Orthorhombic Ti15In6BiAs2 from first principles

This crystal was built from Ti5In2Bi (I4/mmm) by replacing 66.7% of the Bi by As in an ordered pattern.

Structure relaxed by r2SCAN in a DFT program. Also run on that structure: the hybrid HSE06. Relaxed separately: PBEsol.

Computing times, on virtual CPUs of a shared AMD EPYC server
Method | k-points | One run
r2SCAN | 6×6×6 | 3 min on 2 CPUs
PBEsol | 6×6×6 | 2.2 min on 2 CPUs
r2SCAN+rVV10 | 6×6×6 | 60 s on 4 CPUs
HSE06 | 6×6×6 | 2.1 min on 16 CPUs
One run is the wall time to compute the 24-atom cell from scratch, at fixed geometry with those k-points, plus any analysis of its bands, orbitals and charges, which differs between methods.

HSE06 tends to make a metal's bands too wide and its moments too large, so a GGA is often nearer to measurement. The density of states is a broadened average over interpolated bands, and can be 20% or more from the value at the Fermi level itself.

data_Ti15In6BiAs2
_symmetry_space_group_name_H-M 'Fmmm'
_symmetry_Int_Tables_number 69
_cell_length_a 5.853
_cell_length_b 16.64
_cell_length_c 17.534
_cell_angle_alpha 90
_cell_angle_beta 90
_cell_angle_gamma 90
loop_
_atom_site_label
_atom_site_fract_x
_atom_site_fract_y
_atom_site_fract_z
Ti1 0 0 0.1719
Ti2 0 0 0.5
Ti3 0.2578 0.1186 0.0866
Ti4 0.25 0.1147 0.25
In1 0 0.2478 0.1677
In2 0 0.2497 0
As1 0 0 0.3349
Bi1 0 0 0

At 0 K, PBEsol finds no imaginary vibration at the zone centre. Its r2SCAN energy of mixing from Ti5In2Bi and Ti5In2As in the I4/mmm structure is +9 meV/atom.

Property | r2SCAN | HSE06 | PBEsol
Formation energy (eV/atom) | −0.329 | n/a | −0.318
Volume per atom (Å³) | 17.79 | n/a | 17.28
Bulk modulus (GPa) | n/a | n/a | 119
Density of states within 0.4 eV of E_F (states/eV per atom) | 0.80 | 0.54 | 0.86
Shear modulus (GPa) | n/a | n/a | 57

It has no band gap in r2SCAN, and the states at the Fermi level are mainly Ti d. It has none in HSE06 either. The machine-learned potential PET-OMAD-S disagrees on the shear modulus, giving 37 GPa.